Relaxed structures: Ni3Pt

In Ni3Pt, every Ni atom was replaced by Mn, Ru or W. Each began in the structure of Ni3Pt, and the atoms and the lattice relaxed within its symmetry.

W3Pt (Pm-3m), held on the lattice of Ni3Pt, relaxed in PBE (VASP):
{"group": "Pm-3m", "cell": {"a": 3.655}, "sites": [["Pt", "1b", 0.5, 0.5, 0.5], ["W", "3d", 0, 0, 0.5]]}
